Relaxed structures: Rb2SeBr4

In Rb2SeBr4, every Se atom was replaced by S or Te. Each began in the structure of Rb2SeBr4, and the atoms and the lattice relaxed within its symmetry.

Rb2SeBr4 (I4/mmm), relaxed in optB88-vdW (VASP):
{"group": "I4/mmm", "cell": {"a": 7.612, "c": 8.902}, "sites": [["Br", "8h", 0.2465, 0.2465, 0], ["Rb", "4d", 0, 0.5, 0.25], ["Se", "2a", 0, 0, 0]]}

Rb2SeBr4 (I4/mmm), relaxed in r2SCAN+SOC (our DFT code):
{"group": "I4/mmm", "cell": {"a": 7.693, "c": 9.103}, "sites": [["Br", "8h", 0.241, 0.241, 0], ["Rb", "4d", 0, 0.5, 0.25], ["Se", "2a", 0, 0, 0]]}

Rb2SeBr4 (I4/mmm), relaxed in LDA (CP2K):
{"group": "I4/mmm", "cell": {"a": 7.4, "c": 8.817}, "sites": [["Br", "8h", 0.2484, 0.2484, 0], ["Rb", "4d", 0, 0.5, 0.25], ["Se", "2a", 0, 0, 0]]}

Rb2SBr4 (I4/mmm), relaxed in optB88-vdW (VASP):
{"group": "I4/mmm", "cell": {"a": 7.505, "c": 9.011}, "sites": [["Br", "8h", 0.2413, 0.2413, 0], ["Rb", "4d", 0, 0.5, 0.25], ["S", "2a", 0, 0, 0]]}

Rb2SBr4 (I4/mmm), relaxed in r2SCAN+SOC (our DFT code):
{"group": "I4/mmm", "cell": {"a": 7.595, "c": 9.18}, "sites": [["Br", "8h", 0.2354, 0.2354, 0], ["Rb", "4d", 0, 0.5, 0.25], ["S", "2a", 0, 0, 0]]}

Rb2SBr4 (I4/mmm), relaxed in LDA (CP2K):
{"group": "I4/mmm", "cell": {"a": 7.288, "c": 8.922}, "sites": [["Br", "8h", 0.2433, 0.2433, 0], ["Rb", "4d", 0, 0.5, 0.25], ["S", "2a", 0, 0, 0]]}

Rb2TeBr4 (I4/mmm), relaxed in PBEsol (our DFT code):
{"group": "I4/mmm", "cell": {"a": 7.74, "c": 8.932}, "sites": [["Br", "8h", 0.2485, 0.2485, 0.5], ["Rb", "4d", 0, 0.5, 0.25], ["Te", "2a", 0, 0, 0]]}

Rb2TeBr4 (I4/mmm), relaxed in r2SCAN (our DFT code):
{"group": "I4/mmm", "cell": {"a": 7.86, "c": 8.981}, "sites": [["Br", "8h", 0.2494, 0.2494, 0], ["Rb", "4d", 0, 0.5, 0.25], ["Te", "2a", 0, 0, 0]]}

Rb2TeBr4 (I4/mmm), relaxed in optB88-vdW (VASP):
{"group": "I4/mmm", "cell": {"a": 7.79, "c": 8.735}, "sites": [["Br", "8h", 0.2457, 0.2457, 0.5], ["Rb", "4d", 0, 0.5, 0.25], ["Te", "2a", 0, 0, 0]]}

Rb2TeBr4 (I4/mmm), relaxed in r2SCAN+SOC (our DFT code):
{"group": "I4/mmm", "cell": {"a": 7.869, "c": 8.968}, "sites": [["Br", "8h", 0.2496, 0.2496, 0], ["Rb", "4d", 0, 0.5, 0.25], ["Te", "2a", 0, 0, 0]]}

Rb2TeBr4 (I4/mmm), relaxed in LDA (CP2K):
{"group": "I4/mmm", "cell": {"a": 7.585, "c": 8.624}, "sites": [["Br", "8h", 0.2422, 0.2422, 0.5], ["Rb", "4d", 0, 0.5, 0.25], ["Te", "2a", 0, 0, 0]]}

Rb2TeBr4 (I4/mmm), held on the lattice of Rb2SeBr4, relaxed in HSE06 (our DFT code):
{"group": "I4/mmm", "cell": {"a": 7.781, "c": 9.24}, "sites": [["Br", "8h", 0.2498, 0.2498, 0], ["Rb", "4d", 0, 0.5, 0.25], ["Te", "2a", 0, 0, 0]]}

Rb2TeBr4 (I4/mmm), held on the lattice of Rb2SeBr4, relaxed in PBEsol (our DFT code):
{"group": "I4/mmm", "cell": {"a": 7.573, "c": 9.057}, "sites": [["Br", "8h", 0.2437, 0.2437, 0.5], ["Rb", "4d", 0, 0.5, 0.25], ["Te", "2a", 0, 0, 0]]}

Rb2TeBr4 (I4/mmm), held on the lattice of Rb2SeBr4, relaxed in r2SCAN (our DFT code):
{"group": "I4/mmm", "cell": {"a": 7.69, "c": 9.104}, "sites": [["Br", "8h", 0.2459, 0.2459, 0.5], ["Rb", "4d", 0, 0.5, 0.25], ["Te", "2a", 0, 0, 0]]}

Rb2TeBr4 (I4/mmm), held on the lattice of Rb2SeBr4, relaxed in optB88-vdW (VASP):
{"group": "I4/mmm", "cell": {"a": 7.613, "c": 8.902}, "sites": [["Br", "8h", 0.2409, 0.2409, 0.5], ["Rb", "4d", 0, 0.5, 0.25], ["Te", "2a", 0, 0, 0]]}

Rb2TeBr4 (I4/mmm), held on the lattice of Rb2SeBr4, relaxed in r2SCAN+SOC (our DFT code):
{"group": "I4/mmm", "cell": {"a": 7.693, "c": 9.103}, "sites": [["Br", "8h", 0.2455, 0.2455, 0.5], ["Rb", "4d", 0, 0.5, 0.25], ["Te", "2a", 0, 0, 0]]}

Rb2TeBr4 (I4/mmm), held on the lattice of Rb2SeBr4, relaxed in LDA (CP2K):
{"group": "I4/mmm", "cell": {"a": 7.4, "c": 8.817}, "sites": [["Br", "8h", 0.2372, 0.2372, 0.5], ["Rb", "4d", 0, 0.5, 0.25], ["Te", "2a", 0, 0, 0]]}
